Relaxed structures: InGaSe2

One point defect at a time was put into InGaSe2: Ga vacancy; In-on-Ga antisite. The perfect cell has 28 atoms. Its lattice was held, and the atoms relaxed.

A neutral Ga vacancy in InGaSe2 (R3m), 28-atom cell, relaxed in r2SCAN+D3(BJ) (VASP):
{"group": "R3", "cell": {"a": 10.268, "c": 24.693}, "sites": [["Ga", "9b", 0.0441, 0.2313, 0.0622], ["Ga", "9b", 0.1441, 0.7115, 0.3942], ["In", "3a", 0, 0, 0.3396], ["In", "9b", 0.0398, 0.2305, 0.956], ["In", "9b", 0.149, 0.7149, 0.288], ["Se", "3a", 0, 0, 0.1101], ["Se", "3a", 0, 0, 0.898], ["Se", "9b", 0.0472, 0.238, 0.7731], ["Se", "9b", 0.0511, 0.2408, 0.5652], ["Se", "9b", 0.1547, 0.712, 0.0903], ["Se", "9b", 0.1687, 0.7104, 0.9237]]}

A neutral Ga vacancy in InGaSe2 (R3m), 28-atom cell, relaxed in rev-vdW-DF2 (VASP):
{"group": "R3", "cell": {"a": 10.363, "c": 24.594}, "sites": [["Ga", "9b", 0.0452, 0.8105, 0.2719], ["Ga", "9b", 0.1467, 0.4351, 0.6037], ["In", "3a", 0, 0, 0.6603], ["In", "9b", 0.0483, 0.8152, 0.3795], ["In", "9b", 0.1431, 0.4357, 0.7113], ["Se", "3a", 0, 0, 0.1037], ["Se", "3a", 0, 0, 0.8878], ["Se", "9b", 0.0435, 0.8364, 0.7449], ["Se", "9b", 0.045, 0.8224, 0.5744], ["Se", "9b", 0.1425, 0.4284, 0.8919], ["Se", "9b", 0.1434, 0.4255, 0.1031]]}

A neutral In-on-Ga antisite in InGaSe2 (R3m), 28-atom cell, relaxed in r2SCAN+D3(BJ) (VASP):
{"group": "R3", "cell": {"a": 10.268, "c": 24.693}, "sites": [["Ga", "9b", 0.0474, 0.2375, 0.0642], ["Ga", "9b", 0.1398, 0.7099, 0.3973], ["In", "3a", 0, 0, 0.2848], ["In", "3a", 0, 0, 0.3963], ["In", "9b", 0.0479, 0.2387, 0.9584], ["In", "9b", 0.1409, 0.7133, 0.2915], ["Se", "3a", 0, 0, 0.1082], ["Se", "3a", 0, 0, 0.9043], ["Se", "9b", 0.0433, 0.2361, 0.7748], ["Se", "9b", 0.0462, 0.2374, 0.5707], ["Se", "9b", 0.1323, 0.7173, 0.1116], ["Se", "9b", 0.1396, 0.7163, 0.9015]]}

A neutral In-on-Ga antisite in InGaSe2 (R3m), 28-atom cell, relaxed in rev-vdW-DF2 (VASP):
{"group": "R3", "cell": {"a": 10.363, "c": 24.594}, "sites": [["Ga", "9b", 0.0432, 0.8066, 0.2687], ["Ga", "9b", 0.1432, 0.4292, 0.6018], ["In", "3a", 0, 0, 0.6033], ["In", "3a", 0, 0, 0.716], ["In", "9b", 0.0466, 0.8077, 0.3758], ["In", "9b", 0.1424, 0.428, 0.7089], ["Se", "3a", 0, 0, 0.0975], ["Se", "3a", 0, 0, 0.8899], ["Se", "9b", 0.0497, 0.8062, 0.7669], ["Se", "9b", 0.0506, 0.7992, 0.5533], ["Se", "9b", 0.1406, 0.4306, 0.8899], ["Se", "9b", 0.1422, 0.4293, 0.0978]]}
